Relaxed structures: Nb2VMo

Films of Nb2VMo with (110) faces were cut to different thicknesses. Each has the bulk's composition, and bare surfaces. The in-plane lattice was held at the bulk's, and all atoms relaxed.

Nb2VMo (Fm-3m), relaxed in PBEsol:
{"group": "Fm-3m", "cell": {"a": 6.322}, "sites": [["Mo", "4b", 0, 0, 0.5], ["Nb", "8c", 0.25, 0.25, 0.25], ["V", "4a", 0, 0, 0]]}

The (110) surface of Nb2VMo (Fm-3m), 4.5 Å film, relaxed in r2SCAN:
8
Lattice="4.508 0 0 0 6.3753 0 0 0 15.2364" pbc="T T F"
Nb 0 1.587 6.529
Nb 0 4.788 6.529
Mo 2.254 0 6.659
V 2.254 3.188 6.652
V 0 0 8.584
Mo 0 3.188 8.578
Nb 2.254 1.601 8.708
Nb 2.254 4.775 8.708

The (110) surface of Nb2VMo (Fm-3m), 4.5 Å film, relaxed in PBEsol:
8
Lattice="4.4706 0 0 0 6.3223 0 0 0 15.2364" pbc="T T F"
Nb 0 1.571 6.533
Nb 0 4.751 6.533
Mo 2.235 0 6.665
V 2.235 3.161 6.657
V 0 0 8.579
Mo 0 3.161 8.571
Nb 2.235 1.59 8.704
Nb 2.235 4.732 8.704

The (110) surface of Nb2VMo (Fm-3m), 6.7 Å film, relaxed in r2SCAN:
12
Lattice="4.508 0 0 0 6.3753 0 0 0 17.4728" pbc="T T F"
Nb 0 1.593 6.503
Nb 0 4.783 6.503
Mo 2.254 0 6.566
V 2.254 3.188 6.559
V 0 0 8.736
Nb 2.254 1.591 8.736
Mo 0 3.188 8.736
Nb 2.254 4.784 8.736
Mo 2.254 0 10.907
V 2.254 3.188 10.914
Nb 0 1.593 10.97
Nb 0 4.783 10.97

The (110) surface of Nb2VMo (Fm-3m), 6.7 Å film, relaxed in PBEsol:
12
Lattice="4.4706 0 0 0 6.3223 0 0 0 17.4728" pbc="T T F"
Nb 0 1.58 6.518
Nb 0 4.742 6.518
Mo 2.235 0 6.583
V 2.235 3.161 6.584
V 0 0 8.736
Nb 2.235 1.579 8.736
Mo 0 3.161 8.736
Nb 2.235 4.744 8.736
Mo 2.235 0 10.89
V 2.235 3.161 10.889
Nb 0 1.58 10.955
Nb 0 4.742 10.955

The (110) surface of Nb2VMo (Fm-3m), 8.9 Å film, relaxed in r2SCAN:
16
Lattice="4.508 0 0 0 6.3753 0 0 0 19.7092" pbc="T T F"
Nb 0 1.593 6.535
Nb 0 4.783 6.535
Mo 2.254 0 6.61
V 2.254 3.188 6.613
V 0 0 8.683
Nb 2.254 1.591 8.726
Mo 0 3.188 8.708
Nb 2.254 4.784 8.726
Mo 2.254 0 11.001
Nb 0 1.596 10.983
V 2.254 3.188 11.026
Nb 0 4.779 10.983
V 0 0 13.096
Mo 0 3.188 13.099
Nb 2.254 1.595 13.174
Nb 2.254 4.78 13.174

The (110) surface of Nb2VMo (Fm-3m), 8.9 Å film, relaxed in PBEsol:
16
Lattice="4.4706 0 0 0 6.3223 0 0 0 19.7092" pbc="T T F"
Mo 2.235 0 6.625
Nb 0 1.579 6.551
V 2.235 3.161 6.632
Nb 0 4.743 6.551
V 0 0 8.693
Nb 2.235 1.579 8.733
Mo 0 3.161 8.717
Nb 2.235 4.743 8.733
Mo 2.235 0 10.992
Nb 0 1.582 10.976
V 2.235 3.161 11.016
Nb 0 4.74 10.976
V 0 0 13.077
Mo 0 3.161 13.084
Nb 2.235 1.582 13.158
Nb 2.235 4.74 13.158

The (110) surface of Nb2VMo (Fm-3m), 11.2 Å film, relaxed in r2SCAN:
20
Lattice="4.508 0 0 0 6.3753 0 0 0 21.9456" pbc="T T F"
Nb 0 1.591 6.505
Nb 0 4.784 6.505
Mo 2.254 0 6.579
V 2.254 3.188 6.574
V 0 0 8.685
Nb 2.254 1.59 8.726
Mo 0 3.188 8.709
Nb 2.254 4.785 8.726
Mo 2.254 0 10.973
Nb 0 1.595 10.973
V 2.254 3.188 10.973
Nb 0 4.78 10.973
Nb 2.254 1.59 13.22
Mo 0 3.188 13.237
Nb 2.254 4.785 13.22
V 0 0 13.261
Mo 2.254 0 15.366
Nb 0 1.591 15.441
V 2.254 3.188 15.372
Nb 0 4.784 15.441

The (110) surface of Nb2VMo (Fm-3m), 11.2 Å film, relaxed in PBEsol:
20
Lattice="4.4706 0 0 0 6.3223 0 0 0 21.9456" pbc="T T F"
Nb 0 1.579 6.53
Nb 0 4.743 6.53
Mo 2.235 0 6.604
V 2.235 3.161 6.605
V 0 0 8.7
Nb 2.235 1.577 8.74
Mo 0 3.161 8.724
Nb 2.235 4.745 8.74
Mo 2.235 0 10.973
Nb 0 1.582 10.973
V 2.235 3.161 10.973
Nb 0 4.741 10.973
V 0 0 13.245
Nb 2.235 1.577 13.206
Mo 0 3.161 13.221
Nb 2.235 4.745 13.206
Mo 2.235 0 15.341
V 2.235 3.161 15.34
Nb 0 1.579 15.416
Nb 0 4.743 15.416
